Relaxed structures: Zn2Si2PAs3

Biaxial strain was applied to Zn2Si2PAs3 in the (001) plane. Positive strain is tensile. Indices refer to the conventional cell of the ordered crystal (C2). On the tetragonal axes of the simpler crystal in which P and As aren't told apart, (001) is of the type {101}. The atoms and the rest of the lattice relaxed, so that the only stress is the imposed one.

Zn2Si2PAs3 (C2), relaxed in LDA (GPAW):
{"group": "C2", "cell": {"a": 12.005, "b": 5.483, "c": 5.464, "beta": 116.73}, "sites": [["As", "2a", 0, 0.268, 0], ["As", "4c", 0.2499, 0.7602, 0.2562], ["P", "2b", 0, 0.7446, 0.5], ["Si", "4c", 0.1232, 0.5144, 0.3787], ["Zn", "4c", 0.121, 0.0001, 0.8616]]}

Zn2Si2PAs3 (C2), relaxed in r2SCAN+D4 (our DFT code):
{"group": "C2", "cell": {"a": 12.07, "b": 5.536, "c": 5.517, "beta": 116.85}, "sites": [["As", "2a", 0, 0.2724, 0], ["As", "4c", 0.2499, 0.7601, 0.2608], ["P", "2b", 0, 0.7405, 0.5], ["Si", "4c", 0.1232, 0.5141, 0.3786], ["Zn", "4c", 0.1212, 0.0002, 0.8621]]}

Zn2Si2PAs3 (C2), +1% biaxial strain in the (001) plane, relaxed in r2SCAN (our DFT code):
{"group": "C2", "cell": {"a": 12.193, "b": 5.613, "c": 5.507, "beta": 116.61}, "sites": [["As", "2a", 0, 0.7269, 0], ["As", "4c", 0.2497, 0.2408, 0.2389], ["P", "2b", 0, 0.2612, 0.5], ["Si", "4c", 0.1234, 0.4854, 0.8676], ["Zn", "4c", 0.1209, 0.9988, 0.38]]}

Zn2Si2PAs3 (C2), +1% biaxial strain in the (001) plane, relaxed in PBEsol (our DFT code):
{"group": "C2", "cell": {"a": 12.168, "b": 5.592, "c": 5.483, "beta": 116.54}, "sites": [["As", "2a", 0, 0.7292, 0], ["As", "4c", 0.2497, 0.2406, 0.2415], ["P", "2b", 0, 0.2595, 0.5], ["Si", "4c", 0.1234, 0.4852, 0.8676], ["Zn", "4c", 0.1205, 0.999, 0.3803]]}

Zn2Si2PAs3 (C2), +1% biaxial strain in the (001) plane, relaxed in LDA (GPAW):
{"group": "C2", "cell": {"a": 12.081, "b": 5.538, "c": 5.431, "beta": 116.45}, "sites": [["As", "2a", 0, 0.7317, 0], ["As", "4c", 0.2498, 0.2409, 0.244], ["P", "2b", 0, 0.2567, 0.5], ["Si", "4c", 0.1234, 0.4851, 0.8675], ["Zn", "4c", 0.1207, 0.9988, 0.3801]]}

Zn2Si2PAs3 (C2), +2% biaxial strain in the (001) plane, relaxed in r2SCAN (our DFT code):
{"group": "C2", "cell": {"a": 12.217, "b": 5.668, "c": 5.478, "beta": 115.82}, "sites": [["As", "2a", 0, 0.7266, 0], ["As", "4c", 0.2496, 0.2416, 0.2392], ["P", "2b", 0, 0.2625, 0.5], ["Si", "4c", 0.1235, 0.485, 0.8673], ["Zn", "4c", 0.1206, 0.9979, 0.3798]]}

Zn2Si2PAs3 (C2), +2% biaxial strain in the (001) plane, relaxed in PBEsol (our DFT code):
{"group": "C2", "cell": {"a": 12.191, "b": 5.648, "c": 5.45, "beta": 115.74}, "sites": [["As", "2a", 0, 0.7289, 0], ["As", "4c", 0.2496, 0.2415, 0.2419], ["P", "2b", 0, 0.2608, 0.5], ["Si", "4c", 0.1236, 0.4847, 0.8674], ["Zn", "4c", 0.1202, 0.998, 0.3801]]}

Zn2Si2PAs3 (C2), +2% biaxial strain in the (001) plane, relaxed in LDA (GPAW):
{"group": "C2", "cell": {"a": 12.103, "b": 5.593, "c": 5.398, "beta": 115.64}, "sites": [["As", "2a", 0, 0.7315, 0], ["As", "4c", 0.2496, 0.2417, 0.2444], ["P", "2b", 0, 0.258, 0.5], ["Si", "4c", 0.1236, 0.4847, 0.8673], ["Zn", "4c", 0.1204, 0.9979, 0.3798]]}

Zn2Si2PAs3 (C2), +3% biaxial strain in the (001) plane, relaxed in r2SCAN (our DFT code):
{"group": "C2", "cell": {"a": 12.245, "b": 5.724, "c": 5.448, "beta": 115.05}, "sites": [["As", "2a", 0, 0.7263, 0], ["As", "4c", 0.2495, 0.2423, 0.2395], ["P", "2b", 0, 0.2637, 0.5], ["Si", "4c", 0.1237, 0.4846, 0.8671], ["Zn", "4c", 0.1204, 0.9972, 0.3796]]}

Zn2Si2PAs3 (C2), +3% biaxial strain in the (001) plane, relaxed in PBEsol (our DFT code):
{"group": "C2", "cell": {"a": 12.218, "b": 5.703, "c": 5.417, "beta": 114.94}, "sites": [["As", "2a", 0, 0.7285, 0], ["As", "4c", 0.2494, 0.2422, 0.2423], ["P", "2b", 0, 0.2621, 0.5], ["Si", "4c", 0.1238, 0.4843, 0.8671], ["Zn", "4c", 0.1199, 0.9972, 0.3799]]}

Zn2Si2PAs3 (C2), +3% biaxial strain in the (001) plane, relaxed in LDA (GPAW):
{"group": "C2", "cell": {"a": 12.129, "b": 5.647, "c": 5.365, "beta": 114.83}, "sites": [["As", "2a", 0, 0.7312, 0], ["As", "4c", 0.2495, 0.2425, 0.2448], ["P", "2b", 0, 0.2593, 0.5], ["Si", "4c", 0.1237, 0.4843, 0.867], ["Zn", "4c", 0.1201, 0.997, 0.3797]]}

Zn2Si2PAs3 (C2), +3% biaxial strain in the (001) plane, relaxed in r2SCAN+D4 (our DFT code):
{"group": "C2", "cell": {"a": 12.2, "b": 5.702, "c": 5.425, "beta": 115.03}, "sites": [["As", "2a", 0, 0.7267, 0], ["As", "4c", 0.2494, 0.2423, 0.2399], ["P", "2b", 0, 0.2635, 0.5], ["Si", "4c", 0.1237, 0.4846, 0.8672], ["Zn", "4c", 0.1203, 0.997, 0.3796]]}

Zn2Si2PAs3 (C2), +3% biaxial strain in the (001) plane, other dimensions held, relaxed in r2SCAN (our DFT code):
{"group": "C2", "cell": {"a": 12.299, "b": 5.724, "c": 5.572, "beta": 115.91}, "sites": [["As", "2a", 0, 0.7259, 0], ["As", "4c", 0.2496, 0.2417, 0.2376], ["P", "2b", 0, 0.2632, 0.5], ["Si", "4c", 0.1233, 0.4848, 0.867], ["Zn", "4c", 0.121, 0.998, 0.3801]]}

Zn2Si2PAs3 (C2), +3% biaxial strain in the (001) plane, other dimensions held, relaxed in PBEsol (our DFT code):
{"group": "C2", "cell": {"a": 12.277, "b": 5.703, "c": 5.55, "beta": 115.87}, "sites": [["As", "2a", 0, 0.7282, 0], ["As", "4c", 0.2495, 0.2416, 0.2402], ["P", "2b", 0, 0.2613, 0.5], ["Si", "4c", 0.1234, 0.4846, 0.867], ["Zn", "4c", 0.1207, 0.9981, 0.3803]]}

Zn2Si2PAs3 (C2), +3% biaxial strain in the (001) plane, other dimensions held, relaxed in LDA (GPAW):
{"group": "C2", "cell": {"a": 12.19, "b": 5.647, "c": 5.499, "beta": 115.79}, "sites": [["As", "2a", 0, 0.7309, 0], ["As", "4c", 0.2496, 0.2419, 0.2428], ["P", "2b", 0, 0.2585, 0.5], ["Si", "4c", 0.1234, 0.4846, 0.8669], ["Zn", "4c", 0.1208, 0.9979, 0.3801]]}
